Relaxed structures: MgLaPd2Ga

In MgLaPd2Ga, one La atom in 5 was replaced by Ca or Zr. All runs used one cell of 25 atoms, in which the atoms and the lattice relaxed.

MgLaPd2Ga (I-4m2), relaxed in r2SCAN:
{"group": "I-4m2", "cell": {"a": 4.155, "c": 11.845}, "sites": [["Ga", "2c", 0, 0.5, 0.25], ["La", "2a", 0, 0, 0], ["Mg", "2d", 0, 0.5, 0.75], ["Pd", "4e", 0, 0, 0.3848]]}

MgLaPd2Ga (I-4m2), relaxed in PBEsol:
{"group": "I-4m2", "cell": {"a": 4.112, "c": 11.792}, "sites": [["Ga", "2c", 0, 0.5, 0.25], ["La", "2a", 0, 0, 0], ["Mg", "2d", 0, 0.5, 0.75], ["Pd", "4e", 0, 0, 0.3863]]}

MgLaPd2Ga (I-4m2), relaxed in HSE06:
{"group": "I-4m2", "cell": {"a": 4.169, "c": 11.86}, "sites": [["Ga", "2c", 0, 0.5, 0.25], ["La", "2a", 0, 0, 0], ["Mg", "2d", 0, 0.5, 0.75], ["Pd", "4e", 0, 0, 0.3842]]}

Ca substituting for La in MgLaPd2Ga (I-4m2), 1 in 5, relaxed in r2SCAN:
{"group": "I-4", "cell": {"a": 9.26, "c": 11.827}, "sites": [["Ca", "2a", 0, 0, 0], ["Ga", "2c", 0, 0.5, 0.25], ["Ga", "8g", 0.101, 0.2021, 0.7482], ["La", "8g", 0.1021, 0.6993, 0.4992], ["Mg", "2d", 0, 0.5, 0.75], ["Mg", "8g", 0.0979, 0.1965, 0.2474], ["Pd", "4e", 0, 0, 0.3855], ["Pd", "8g", 0.0965, 0.7004, 0.8864], ["Pd", "8g", 0.1043, 0.6998, 0.1168]]}

Ca substituting for La in MgLaPd2Ga (I-4m2), 1 in 5, relaxed in PBEsol:
{"group": "I-4", "cell": {"a": 9.167, "c": 11.781}, "sites": [["Ca", "2a", 0, 0, 0], ["Ga", "2c", 0, 0.5, 0.25], ["Ga", "8g", 0.101, 0.2023, 0.7483], ["La", "8g", 0.1018, 0.6996, 0.4993], ["Mg", "2d", 0, 0.5, 0.75], ["Mg", "8g", 0.0979, 0.1965, 0.2471], ["Pd", "4e", 0, 0, 0.3869], ["Pd", "8g", 0.0965, 0.6999, 0.8879], ["Pd", "8g", 0.1046, 0.6992, 0.1153]]}

Ca substituting for La in MgLaPd2Ga (I-4m2), 1 in 5, relaxed in HSE06:
{"group": "I-4", "cell": {"a": 9.295, "c": 11.845}, "sites": [["Ca", "2a", 0, 0, 0], ["Ga", "2c", 0, 0.5, 0.25], ["Ga", "8g", 0.1015, 0.2031, 0.7465], ["La", "8g", 0.1013, 0.6995, 0.4987], ["Mg", "2d", 0, 0.5, 0.75], ["Mg", "8g", 0.098, 0.196, 0.2475], ["Pd", "4e", 0, 0, 0.385], ["Pd", "8g", 0.0944, 0.7011, 0.8862], ["Pd", "8g", 0.1049, 0.7005, 0.1181]]}

Zr substituting for La in MgLaPd2Ga (I-4m2), 1 in 5, relaxed in r2SCAN:
{"group": "I-4", "cell": {"a": 8.949, "c": 12.361}, "sites": [["Ga", "2c", 0, 0.5, 0.25], ["Ga", "8g", 0.1053, 0.2121, 0.7233], ["La", "8g", 0.0958, 0.6923, 0.4901], ["Mg", "2d", 0, 0.5, 0.75], ["Mg", "8g", 0.098, 0.194, 0.2525], ["Pd", "4e", 0, 0, 0.3917], ["Pd", "8g", 0.0615, 0.7292, 0.8893], ["Pd", "8g", 0.112, 0.7403, 0.115], ["Zr", "2a", 0, 0, 0]]}

Zr substituting for La in MgLaPd2Ga (I-4m2), 1 in 5, relaxed in PBEsol:
{"group": "I-4", "cell": {"a": 8.856, "c": 12.313}, "sites": [["Ga", "2c", 0, 0.5, 0.25], ["Ga", "8g", 0.1058, 0.2127, 0.723], ["La", "8g", 0.0938, 0.6926, 0.4895], ["Mg", "2d", 0, 0.5, 0.75], ["Mg", "8g", 0.0974, 0.1932, 0.2514], ["Pd", "4e", 0, 0, 0.393], ["Pd", "8g", 0.0602, 0.7283, 0.8911], ["Pd", "8g", 0.1144, 0.7402, 0.1134], ["Zr", "2a", 0, 0, 0]]}

Zr substituting for La in MgLaPd2Ga (I-4m2), 1 in 5, relaxed in HSE06:
{"group": "I-4", "cell": {"a": 8.96, "c": 12.403}, "sites": [["Ga", "2c", 0, 0.5, 0.25], ["Ga", "8g", 0.106, 0.2144, 0.7207], ["La", "8g", 0.0962, 0.6926, 0.4889], ["Mg", "2d", 0, 0.5, 0.75], ["Mg", "8g", 0.0973, 0.1923, 0.2522], ["Pd", "4e", 0, 0, 0.3913], ["Pd", "8g", 0.0569, 0.7314, 0.8891], ["Pd", "8g", 0.1139, 0.7431, 0.116], ["Zr", "2a", 0, 0, 0]]}
